Cubic SrZrIrAl from first principles

SrZrIrAl was derived from MgZrIrAl (F-43m) by replacing Mg by Sr.

Method
Structure relaxed by r2SCAN in the program VASP. Relaxed separately: the hybrid HSE06 (VASP) and PBEsol (VASP).

Computing times, on virtual CPUs of a shared Intel Xeon server
Method | k-points | One run
r2SCAN (VASP) | 8×8×8 | not given
PBEsol (VASP) | 8×8×8 | not given
rSCAN (GPAW) | 8×8×8 | 94 s on 2 CPUs
mTASK (VASP) | 8×8×8 | not given
HSE06 (VASP) | 4×4×4 | not given
HSEsol (VASP) | 4×4×4 | not given
RPA@r2SCAN (VASP) | n/a | not given
One run is the wall time to compute the 4-atom cell from scratch, at fixed geometry with those k-points, plus any analysis of its bands, orbitals and charges, which differs between methods. Semilocal runs correct the energies, forces and stresses of HSE06 (VASP) and HSEsol (VASP) for a coarse k-mesh, and a single run's time leaves them out. The RPA's time for a cell covers about twenty starts of its program, on the primitive cell and several k-meshes, which count as one run.

A machine-learned potential finds that this structure, once disturbed, distorts and gains at least 326 meV per atom. Spin-orbit coupling is left out of the properties listed below, though the crystal holds Ir. The HSE06 k-mesh is coarse, which can put its gap about 0.1 eV off.

Structure
The crystal is cubic (F-43m). Its primitive cell in extended XYZ format, in Å:
4
Lattice="0 3.3876 3.3876 3.3876 0 3.3876 3.3876 3.3876 0" pbc="T T T"
Sr 0 0 0
Al 1.694 1.694 1.694
Zr 5.081 5.081 5.081
Ir 3.388 3.388 3.388

Stability
At 0 K, PBEsol finds no imaginary vibration at the zone centre, though the machine-learned potential MACE-MPA-0 finds it unstable, with imaginary vibration in a supercell of 32 atoms (down to 39i cm⁻¹). The RPA's numerical error is about 5 meV per atom in a crystal with a clear gap and 15 in one without, or at times three times that, so it doesn't resolve smaller differences. In RPA@r2SCAN (VASP), at the r2SCAN geometry, this crystal's formation energy from the elements is −0.216 eV/atom.

Properties
Property | Method and value
Band gap (eV) | r2SCAN gives 0.84, HSE06 gives 1.18, PBEsol gives 0.58
Formation energy (eV/atom) | r2SCAN gives −0.261, HSE06 gives −0.276, PBEsol gives −0.208
Volume per atom (Å³) | r2SCAN gives 19.44, HSE06 gives 19.26, PBEsol gives 18.96
Bulk modulus (GPa) | r2SCAN gives 114, PBEsol gives 116
Harmonic-mean electron mass (m_e) | r2SCAN gives 0.262, HSE06 gives 0.271, PBEsol gives 0.230
Harmonic-mean hole mass (m_e) | r2SCAN gives 0.37, HSE06 gives 0.35, PBEsol gives 0.31

In r2SCAN the gap is indirect; the valence edge is mainly Zr d and Ir p; the conduction edge is mainly Zr d.